MgHg2MnTe4 (P-4m2)

This crystal was built from CdHg2ZnTe4 (P-4m2; itself made from CdTe by substitution) by replacing Cd by Mg, then replacing Zn by Mn.

The geometry is from HSE06 (our DFT code, 420 eV cutoff) under symmetry constraints. Single-point runs followed with r2SCAN+SOC (VASP). Values from r2SCAN (our DFT code) follow a separate relaxation.

Computing times, on virtual CPUs of a shared AMD EPYC server
Method | k-points | One run
HSE06 (our DFT code) | 5×5×2 | 71 s on 4 CPUs
r2SCAN (our DFT code) | 9×9×3 | 2.8 min on 1 CPU
r2SCAN+SOC (VASP) | 9×9×3 | not given
TPSS (VASP) | 9×9×3 | not given
HISS (our DFT code) | 5×5×2 | 1.7 min on 4 CPUs
One run is the wall time to compute the 8-atom cell from scratch, at fixed geometry with those k-points, plus any analysis of its bands, orbitals and charges, which differs between methods. Semilocal runs correct the energies, forces and stresses of HSE06 (our DFT code) and HISS (our DFT code) for a coarse k-mesh, and a single run's time leaves them out.

The formation energy's elemental references include antiferromagnetic fcc Mn. Bulk MgHg2MnTe4 was computed with parallel spins. At its relaxed geometry under PBEsol, the lower of two antiparallel starts ends about 105 meV per magnetic atom lower, so the moment, gap and stability given are not the ground state's.

The crystal is tetragonal (P-4m2). Its primitive cell in extended XYZ format, in Å:
8
Lattice="0 -3.2603 3.2603 0 3.2603 3.2603 -12.8853 0 0" pbc="T T T"
Mn 0 0 3.26
Mg -6.443 0 3.26
Te -4.86 -1.63 1.63
Te -1.534 1.63 1.63
Te -11.351 -1.63 1.63
Te -8.026 1.63 1.63
Hg -9.686 0 0
Hg -3.2 0 0

Property | Method and value
Band gap (eV) | HSE06 gives 1.01, r2SCAN gives 0.52, r2SCAN+SOC gives 0.32
Formation energy (eV/atom) | HSE06 gives −0.576, r2SCAN gives −0.501
Spin moment per atom (μB) | HSE06 gives 0.62, r2SCAN gives 0.62, r2SCAN+SOC gives 0.62
Volume per atom (Å³) | HSE06 gives 34.24, r2SCAN gives 34.09

PBEsol in our DFT code disagrees on the formation energy, giving −0.246 eV/atom. The hybrid HISS in our DFT code disagrees on the band gap, giving 1.36 eV.

At 0 K, HSE06 finds no imaginary vibration at the zone centre.